Relaxed structures: ZrMn2

In ZrMn2, the spins of the Mn atoms were started parallel, alternating in sign from one plane of Mn to the next, or absent. The atoms, the lattice and the sizes of the moments relaxed in each state.

ZrMn2 (P63/mmc), spins ferromagnetic, relaxed in PBEsol (Quantum ESPRESSO):
{"group": "P6_3/mmc", "cell": {"a": 4.859, "c": 8.097}, "sites": [["Mn", "2a", 0, 0, 0], ["Mn", "6h", 0.1697, 0.3394, 0.75], ["Zr", "4f", "1/3", "2/3", 0.0631]]}

ZrMn2 (P63/mmc), spins ferromagnetic, relaxed in vdW-DF-cx (VASP):
{"group": "P6_3/mmc", "cell": {"a": 4.86, "c": 8.117}, "sites": [["Mn", "2a", 0, 0, 0], ["Mn", "6h", 0.1698, 0.3397, 0.75], ["Zr", "4f", "1/3", "2/3", 0.0632]]}

ZrMn2 (P63/mmc), no spin, relaxed in PBEsol (Quantum ESPRESSO):
{"group": "P6_3/mmc", "cell": {"a": 4.854, "c": 8.071}, "sites": [["Mn", "2a", 0, 0, 0], ["Mn", "6h", 0.1698, 0.3397, 0.75], ["Zr", "4f", "1/3", "2/3", 0.0628]]}

ZrMn2 (P63/mmc), no spin, relaxed in vdW-DF-cx (VASP):
{"group": "P6_3/mmc", "cell": {"a": 4.855, "c": 8.095}, "sites": [["Mn", "2a", 0, 0, 0], ["Mn", "6h", 0.17, 0.34, 0.75], ["Zr", "4f", "1/3", "2/3", 0.0629]]}
